Relaxed structures: Ti6Bi2N

Films of Ti6Bi2N with (0001) faces were cut to different thicknesses. Each has the bulk's composition, and bare surfaces. Indices refer to the conventional cell of the ordered crystal (P-3m1). The in-plane lattice was held at the bulk's, and all atoms relaxed.

Ti6Bi2N (P-3m1), relaxed in r2SCAN+rVV10+SOC:
{"group": "P-3m1", "cell": {"a": 5.947, "c": 4.86}, "sites": [["Bi", "2d", "1/3", "2/3", 0.7577], ["N", "1a", 0, 0, 0], ["Ti", "6i", 0.1594, 0.3189, 0.2611]]}

The (0001) surface of Ti6Bi2N (P-3m1), 4.8 Å film, relaxed in r2SCAN:
9
Lattice="5.9731 0 0 -2.9865 5.1728 0 0 0 15.4927" pbc="T T F"
Bi 0 3.449 6.099
Ti 1.527 0.882 6.703
Ti 4.446 0.882 6.703
Ti 2.987 3.409 6.703
N 0 0 7.746
Ti 0 1.764 8.79
Ti -1.459 4.291 8.79
Ti 1.459 4.291 8.79
Bi 2.987 1.724 9.394

The (0001) surface of Ti6Bi2N (P-3m1), 4.8 Å film, relaxed in PBEsol:
9
Lattice="5.9429 0 0 -2.9714 5.1467 0 0 0 15.4927" pbc="T T F"
Bi 0 3.431 6.124
Ti 1.516 0.875 6.708
Ti 4.427 0.875 6.708
Ti 2.971 3.396 6.708
N 0 0 7.746
Ti 0 1.751 8.784
Ti -1.455 4.271 8.784
Ti 1.455 4.271 8.784
Bi 2.971 1.716 9.369

The (0001) surface of Ti6Bi2N (P-3m1), 4.8 Å film, relaxed in r2SCAN+rVV10+SOC:
9
Lattice="5.9482 0 0 -2.9741 5.1513 0 0 0 15.4927" pbc="T T F"
Bi 0 3.434 6.106
Ti 1.52 0.878 6.695
Ti 4.428 0.878 6.695
Ti 2.974 3.396 6.695
N 0 0 7.746
Ti 0 1.756 8.798
Ti -1.454 4.273 8.798
Ti 1.454 4.273 8.798
Bi 2.974 1.717 9.387

The (0001) surface of Ti6Bi2N (P-3m1), 9.6 Å film, relaxed in r2SCAN:
18
Lattice="5.9731 0 0 -2.9865 5.1728 0 0 0 20.2988" pbc="T T F"
Bi 0 3.449 6.21
Ti 1.439 0.831 6.554
Ti 4.534 0.831 6.554
Ti 2.987 3.511 6.554
N 0 0 7.746
Bi 2.987 1.724 8.93
Ti 0 1.657 8.984
Ti -1.552 4.344 8.984
Ti 1.552 4.344 8.984
Ti 1.435 0.828 11.315
Ti 4.538 0.828 11.315
Ti 2.987 3.516 11.315
Bi 0 3.449 11.369
N 0 0 12.553
Ti 0 1.662 13.744
Ti -1.547 4.342 13.744
Ti 1.547 4.342 13.744
Bi 2.987 1.724 14.089

The (0001) surface of Ti6Bi2N (P-3m1), 9.6 Å film, relaxed in PBEsol:
18
Lattice="5.9429 0 0 -2.9714 5.1467 0 0 0 20.2988" pbc="T T F"
Bi 0 3.431 6.264
Ti 1.446 0.835 6.611
Ti 4.496 0.835 6.611
Ti 2.971 3.476 6.611
N 0 0 7.759
Ti 0 1.643 8.985
Bi 2.971 1.716 8.962
Ti -1.549 4.325 8.985
Ti 1.549 4.325 8.985
Ti 1.422 0.821 11.314
Ti 4.52 0.821 11.314
Bi 0 3.431 11.336
Ti 2.971 3.504 11.314
N 0 0 12.539
Ti 0 1.67 13.688
Ti -1.525 4.312 13.688
Ti 1.525 4.312 13.688
Bi 2.971 1.716 14.035

The (0001) surface of Ti6Bi2N (P-3m1), 9.6 Å film, relaxed in r2SCAN+rVV10+SOC:
18
Lattice="5.9482 0 0 -2.9741 5.1513 0 0 0 20.2988" pbc="T T F"
Bi 0 3.434 6.218
Ti 1.434 0.828 6.554
Ti 4.514 0.828 6.554
Ti 2.974 3.496 6.554
N 0 0 7.752
Bi 2.974 1.717 8.93
Ti 0 1.656 8.987
Ti -1.54 4.323 8.987
Ti 1.54 4.323 8.987
Ti 1.434 0.828 11.312
Ti 4.514 0.828 11.312
Ti 2.974 3.495 11.312
Bi 0 3.434 11.369
N 0 0 12.547
Ti 0 1.656 13.745
Ti -1.54 4.323 13.745
Ti 1.54 4.323 13.745
Bi 2.974 1.717 14.081

The (0001) surface of Ti6Bi2N (P-3m1), 14.4 Å film, relaxed in r2SCAN:
27
Lattice="5.9731 0 0 -2.9865 5.1728 0 0 0 25.1048" pbc="T T F"
Bi 0 3.449 6.182
Ti 1.433 0.827 6.524
Ti 4.54 0.827 6.524
Ti 2.987 3.518 6.524
N 0 0 7.726
Ti 0 1.665 8.945
Bi 2.987 1.724 8.894
Ti -1.544 4.34 8.945
Ti 1.544 4.34 8.945
Ti 1.425 0.823 11.275
Ti 4.548 0.823 11.275
Ti 2.987 3.528 11.275
Bi 0 3.449 11.369
N 0 0 12.552
Bi 2.987 1.724 13.736
Ti 0 1.645 13.83
Ti -1.562 4.35 13.83
Ti 1.562 4.35 13.83
Ti 1.442 0.833 16.16
Ti 4.531 0.833 16.16
Bi 0 3.449 16.211
Ti 2.987 3.508 16.16
N 0 0 17.379
Ti 0 1.655 18.581
Ti -1.553 4.345 18.581
Ti 1.553 4.345 18.581
Bi 2.987 1.724 18.923

The (0001) surface of Ti6Bi2N (P-3m1), 14.4 Å film, relaxed in PBEsol:
27
Lattice="5.9429 0 0 -2.9714 5.1467 0 0 0 25.1048" pbc="T T F"
Bi 0 3.431 6.273
Ti 1.433 0.827 6.612
Ti 4.51 0.827 6.612
Ti 2.971 3.492 6.612
N 0 0 7.783
Ti 0 1.654 8.986
Bi 2.971 1.716 8.951
Ti -1.539 4.32 8.986
Ti 1.539 4.32 8.986
Ti 1.415 0.817 11.302
Ti 4.528 0.817 11.302
Ti 2.971 3.512 11.302
Bi 0 3.431 11.382
N 0 0 12.552
Bi 2.971 1.716 13.723
Ti 0 1.634 13.803
Ti -1.556 4.33 13.803
Ti 1.556 4.33 13.803
Ti 1.432 0.827 16.119
Ti 4.511 0.827 16.119
Ti 2.971 3.493 16.119
Bi 0 3.431 16.154
N 0 0 17.322
Ti 0 1.654 18.493
Ti -1.539 4.32 18.493
Ti 1.539 4.32 18.493
Bi 2.971 1.716 18.832

The (0001) surface of Ti6Bi2N (P-3m1), 14.4 Å film, relaxed in r2SCAN+rVV10+SOC:
27
Lattice="5.9482 0 0 -2.9741 5.1513 0 0 0 25.1048" pbc="T T F"
Bi 0 3.434 6.198
Ti 1.429 0.825 6.532
Ti 4.519 0.825 6.532
Ti 2.974 3.501 6.532
N 0 0 7.737
Bi 2.974 1.717 8.902
Ti 0 1.663 8.957
Ti -1.534 4.32 8.957
Ti 1.534 4.32 8.957
Ti 1.423 0.821 11.278
Ti 4.526 0.821 11.278
Ti 2.974 3.509 11.278
Bi 0 3.434 11.375
N 0 0 12.552
Bi 2.974 1.717 13.73
Ti 0 1.643 13.827
Ti -1.551 4.33 13.827
Ti 1.551 4.33 13.827
Ti 1.44 0.831 16.148
Ti 4.508 0.831 16.148
Ti 2.974 3.489 16.148
Bi 0 3.434 16.203
N 0 0 17.368
Ti 0 1.65 18.573
Ti -1.545 4.326 18.573
Ti 1.545 4.326 18.573
Bi 2.974 1.717 18.907

The (0001) surface of Ti6Bi2N (P-3m1), 19.2 Å film, relaxed in r2SCAN:
36
Lattice="5.9731 0 0 -2.9865 5.1728 0 0 0 29.9109" pbc="T T F"
Bi 0 3.449 6.143
Ti 1.436 0.829 6.489
Ti 4.537 0.829 6.489
Ti 2.987 3.515 6.489
N 0 0 7.685
Ti 0 1.664 8.909
Bi 2.987 1.724 8.86
Ti -1.545 4.341 8.909
Ti 1.545 4.341 8.909
Ti 1.421 0.82 11.24
Ti 4.552 0.82 11.24
Ti 2.987 3.532 11.24
Bi 0 3.449 11.331
N 0 0 12.522
Bi 2.987 1.724 13.703
Ti 0 1.648 13.788
Ti -1.559 4.349 13.788
Ti 1.559 4.349 13.788
Ti 1.427 0.824 16.123
Ti 4.546 0.824 16.123
Ti 2.987 3.525 16.123
Bi 0 3.449 16.208
N 0 0 17.389
Bi 2.987 1.724 18.58
Ti 0 1.641 18.671
Ti -1.565 4.352 18.671
Ti 1.565 4.352 18.671
Ti 1.441 0.832 21.002
Ti 4.532 0.832 21.002
Ti 2.987 3.509 21.002
Bi 0 3.449 21.051
N 0 0 22.226
Ti 0 1.658 23.422
Ti -1.55 4.344 23.422
Ti 1.55 4.344 23.422
Bi 2.987 1.724 23.767

The (0001) surface of Ti6Bi2N (P-3m1), 19.2 Å film, relaxed in PBEsol:
36
Lattice="5.9429 0 0 -2.9714 5.1467 0 0 0 29.9109" pbc="T T F"
Bi 0 3.431 6.27
Ti 1.436 0.829 6.614
Ti 4.506 0.829 6.614
Ti 2.971 3.488 6.614
N 0 0 7.777
Ti 0 1.651 8.986
Bi 2.971 1.716 8.956
Ti -1.542 4.321 8.986
Ti 1.542 4.321 8.986
Ti 1.411 0.815 11.305
Ti 4.532 0.815 11.305
Ti 2.971 3.517 11.305
Bi 0 3.431 11.377
N 0 0 12.563
Bi 2.971 1.716 13.72
Ti 0 1.641 13.799
Ti -1.551 4.326 13.799
Ti 1.551 4.326 13.799
Ti 1.421 0.82 16.111
Ti 4.522 0.82 16.111
Ti 2.971 3.506 16.111
Bi 0 3.431 16.191
N 0 0 17.348
Bi 2.971 1.716 18.534
Ti 0 1.63 18.606
Ti -1.56 4.332 18.606
Ti 1.56 4.332 18.606
Ti 1.43 0.826 20.925
Ti 4.513 0.826 20.925
Ti 2.971 3.496 20.925
Bi 0 3.431 20.955
N 0 0 22.134
Ti 0 1.659 23.297
Ti -1.535 4.317 23.297
Ti 1.535 4.317 23.297
Bi 2.971 1.716 23.641

The (0001) surface of Ti6Bi2N (P-3m1), 19.2 Å film, relaxed in r2SCAN+rVV10+SOC:
36
Lattice="5.9482 0 0 -2.9741 5.1513 0 0 0 29.9109" pbc="T T F"
Bi 0 3.434 6.169
Ti 1.432 0.827 6.507
Ti 4.517 0.827 6.507
Ti 2.974 3.498 6.507
N 0 0 7.707
Ti 0 1.661 8.931
Bi 2.974 1.717 8.878
Ti -1.536 4.321 8.931
Ti 1.536 4.321 8.931
Ti 1.419 0.819 11.253
Ti 4.529 0.819 11.253
Bi 0 3.434 11.345
Ti 2.974 3.513 11.253
N 0 0 12.533
Bi 2.974 1.717 13.703
Ti 0 1.647 13.795
Ti -1.548 4.328 13.795
Ti 1.548 4.328 13.795
Ti 1.426 0.823 16.116
Ti 4.522 0.823 16.116
Ti 2.974 3.505 16.116
Bi 0 3.434 16.208
N 0 0 17.378
Bi 2.974 1.717 18.565
Ti 0 1.638 18.658
Ti -1.555 4.332 18.658
Ti 1.555 4.332 18.658
Ti 1.439 0.831 20.98
Ti 4.51 0.831 20.98
Bi 0 3.434 21.033
Ti 2.974 3.49 20.98
N 0 0 22.204
Ti 0 1.653 23.404
Ti -1.542 4.325 23.404
Ti 1.542 4.325 23.404
Bi 2.974 1.717 23.742
